Relaxed structures: NbIrCo4

One point defect at a time was put into NbIrCo4: Co vacancy; Nb vacancy; N interstitial. The perfect cell has 24 atoms. Its lattice was held, and the atoms relaxed.

A neutral Co vacancy in NbIrCo4 (F-43m), 24-atom cell, spin-polarized, relaxed in r2SCAN:
{"group": "R3m", "cell": {"a": 9.439, "c": 11.56}, "sites": [["Co", "9b", 0.0011, 0.5005, 0.3757], ["Co", "9b", 0.0821, 0.1641, 0.5327], ["Co", "9b", 0.1634, 0.0817, 0.2164], ["Co", "18c", 0, 0.2514, 0.8753], ["Ir", "3a", 0, 0, 0.7488], ["Ir", "9b", 0.0049, 0.5025, 0.7492], ["Nb", "3a", 0, 0, 0.0015], ["Nb", "9b", 0.0011, 0.5005, 0]]}

A neutral Co vacancy in NbIrCo4 (F-43m), 24-atom cell, spin-polarized, relaxed in PBEsol:
{"group": "R3m", "cell": {"a": 9.325, "c": 11.421}, "sites": [["Co", "9b", 0.0014, 0.5007, 0.3761], ["Co", "9b", 0.0811, 0.1622, 0.5305], ["Co", "9b", 0.1641, 0.082, 0.2177], ["Co", "18c", 0.0004, 0.252, 0.8756], ["Ir", "3a", 0, 0, 0.7519], ["Ir", "9b", 0.0051, 0.5025, 0.7489], ["Nb", "3a", 0, 0, 0.0002], ["Nb", "9b", 0.1678, 0.3356, 0.333]]}

A neutral Nb vacancy in NbIrCo4 (F-43m), 24-atom cell, spin-polarized, relaxed in r2SCAN:
{"group": "P-43m", "cell": {"a": 6.674}, "sites": [["Co", "4e", 0.3749, 0.3749, 0.6251], ["Co", "12i", 0.1222, 0.1222, 0.6319], ["Ir", "4e", 0.2575, 0.2575, 0.2575], ["Nb", "3c", 0, 0.5, 0.5]]}

A neutral Nb vacancy in NbIrCo4 (F-43m), 24-atom cell, spin-polarized, relaxed in PBEsol:
{"group": "P-43m", "cell": {"a": 6.594}, "sites": [["Co", "4e", 0.3755, 0.3755, 0.6245], ["Co", "12i", 0.1233, 0.1233, 0.6288], ["Ir", "4e", 0.2535, 0.2535, 0.2535], ["Nb", "3c", 0, 0.5, 0.5]]}

A neutral N interstitial in NbIrCo4 (F-43m), 24-atom cell, spin-polarized, relaxed in r2SCAN:
25
Lattice="6.6743 0 0 0 0 -6.6743 0 6.6743 0" pbc="T T T"
Nb 0.028 0.001 -6.621
Co 0.833 2.477 -5.855
Co 2.53 0.848 -5.802
Co 5.928 4.141 -5.811
Co 4.171 5.823 -5.83
Ir 5.011 1.605 -5.023
Ir 1.626 5.007 -5.015
Co 4.167 3.892 -4.399
Co 0.76 0.795 -4.17
Co 2.366 2.551 -4.154
Co 5.782 5.781 -4.106
Nb 3.225 0.184 -3.352
Nb 0.052 3.321 -3.332
N 4.241 5.18 -3.161
Co 5.867 0.843 -2.458
Co 4.155 2.458 -2.538
Co 2.636 4.244 -2.524
Co 0.86 5.839 -2.492
Ir 1.646 1.697 -1.643
Ir 5.128 4.997 -1.429
Co 4.163 0.834 -0.804
Co 5.828 2.502 -0.837
Co 0.872 4.152 -0.849
Co 2.468 5.882 -0.784
Nb 3.32 3.324 -0.031

A neutral N interstitial in NbIrCo4 (F-43m), 24-atom cell, spin-polarized, relaxed in PBEsol:
25
Lattice="6.5937 0 0 0 0 -6.5937 0 6.5937 0" pbc="T T T"
Nb 0.012 6.588 -6.547
Co 0.843 2.456 -5.811
Co 5.874 4.092 -5.754
Co 4.116 5.73 -5.757
Co 2.518 0.848 -5.703
Ir 4.955 1.572 -4.978
Ir 1.618 4.96 -4.957
Co 4.136 3.831 -4.317
Co 0.737 0.79 -4.152
Co 5.727 5.69 -4.054
Co 2.295 2.555 -4.047
Nb 3.177 0.201 -3.325
Nb 0.022 3.264 -3.28
N 4.224 5.118 -3.13
Co 4.068 2.423 -2.494
Co 2.647 4.263 -2.501
Co 0.853 5.793 -2.473
Co 5.79 0.836 -2.447
Ir 1.619 1.674 -1.627
Ir 5.073 4.917 -1.408
Co 0.87 4.08 -0.884
Co 4.109 0.8 -0.792
Co 5.753 2.464 -0.818
Co 2.408 5.817 -0.734
Nb 3.282 3.262 -0.025
